Relaxed structures from a DFT study of GaAs (F-43m) with C on 6.25% of the As sites (1.4×10²¹ cm⁻³); periodic array of neutral dopants, at the undoped r2SCAN lattice

They can include metastable forms, forms that only their symmetry keeps from distorting, and reference structures, such as a clean host or a free molecule. Many lattices were held, and may come from another functional.

A doped cell (Ga16CAs15), relaxed in r2SCAN on the undoped crystal's lattice:
{"group": "I-43m", "cell": {"a": 11.336}, "sites": [["As", "6b", 0, 0, 0.5], ["As", "24g", 0.0013, 0.2449, 0.7551], ["C", "2a", 0, 0, 0], ["Ga", "8c", 0.1047, 0.1047, 0.8953], ["Ga", "24g", 0.1259, 0.3724, 0.6276]]}
